Relaxed structures: RuTlF6

In RuTlF6, one Ru atom in 4 was replaced by Ti or Co. All runs used one cell of 32 atoms, in which the atoms and the lattice relaxed.

Ti substituting for Ru in RuTlF6 (R-3), 1 in 4, spin-polarized, relaxed in r2SCAN:
{"group": "R-3", "cell": {"a": 10.887, "c": 15.446}, "sites": [["F", "18f", 0.0058, 0.2186, 0.8993], ["F", "18f", 0.0101, 0.1452, 0.5704], ["F", "18f", 0.0184, 0.7247, 0.91], ["F", "18f", 0.0447, 0.8678, 0.7656], ["Ru", "9d", 0, 0.5, 0.5], ["Ti", "3b", 0, 0, 0.5], ["Tl", "3a", 0, 0, 0], ["Tl", "9e", 0, 0.5, 0]]}

Ti substituting for Ru in RuTlF6 (R-3), 1 in 4, spin-polarized, relaxed in PBEsol:
{"group": "R-3", "cell": {"a": 11.129, "c": 15.718}, "sites": [["F", "18f", 0.0056, 0.8654, 0.431], ["F", "18f", 0.0143, 0.2136, 0.8998], ["F", "18f", 0.0253, 0.7179, 0.9081], ["F", "18f", 0.0393, 0.856, 0.7679], ["Ru", "9d", 0, 0.5, 0.5], ["Ti", "3b", 0, 0, 0.5], ["Tl", "3a", 0, 0, 0], ["Tl", "9e", 0, 0.5, 0]]}

Ti substituting for Ru in RuTlF6 (R-3), 1 in 4, spin-polarized, relaxed in r2SCAN+rVV10:
{"group": "R-3", "cell": {"a": 10.676, "c": 14.98}, "sites": [["F", "18f", 0.0017, 0.221, 0.9014], ["F", "18f", 0.0123, 0.7263, 0.9111], ["F", "18f", 0.025, 0.1538, 0.5726], ["F", "18f", 0.0485, 0.876, 0.7628], ["Ru", "9d", 0, 0.5, 0.5], ["Ti", "3b", 0, 0, 0.5], ["Tl", "3a", 0, 0, 0], ["Tl", "9e", 0, 0.5, 0]]}

Co substituting for Ru in RuTlF6 (R-3), 1 in 4, spin-polarized, relaxed in r2SCAN:
{"group": "R-3", "cell": {"a": 10.896, "c": 15.247}, "sites": [["Co", "3b", 0, 0, 0.5], ["F", "18f", 0.0033, 0.2239, 0.8994], ["F", "18f", 0.0146, 0.7315, 0.9098], ["F", "18f", 0.0176, 0.1403, 0.5669], ["F", "18f", 0.0532, 0.8769, 0.7628], ["Ru", "9d", 0, 0.5, 0.5], ["Tl", "3a", 0, 0, 0], ["Tl", "9e", 0, 0.5, 0]]}

Co substituting for Ru in RuTlF6 (R-3), 1 in 4, spin-polarized, relaxed in PBEsol:
{"group": "R-3", "cell": {"a": 11.107, "c": 15.644}, "sites": [["Co", "3b", 0, 0, 0.5], ["F", "18f", 0.0037, 0.8713, 0.4345], ["F", "18f", 0.0123, 0.2148, 0.8996], ["F", "18f", 0.0217, 0.7206, 0.9076], ["F", "18f", 0.0436, 0.8609, 0.766], ["Ru", "9d", 0, 0.5, 0.5], ["Tl", "3a", 0, 0, 0], ["Tl", "9e", 0, 0.5, 0]]}

Co substituting for Ru in RuTlF6 (R-3), 1 in 4, spin-polarized, relaxed in r2SCAN+rVV10 (doubtful: the run may have ended in a false, metastable or unconverged electronic or spin state):
{"group": "R-3", "cell": {"a": 10.655, "c": 14.965}, "sites": [["Co", "3b", 0, 0, 0.5], ["F", "18f", 0.0021, 0.7803, 0.1017], ["F", "18f", 0.0055, 0.1438, 0.5719], ["F", "18f", 0.0146, 0.73, 0.9137], ["F", "18f", 0.0465, 0.8735, 0.7623], ["Ru", "9d", 0, 0.5, 0.5], ["Tl", "3a", 0, 0, 0], ["Tl", "9e", 0, 0.5, 0]]}
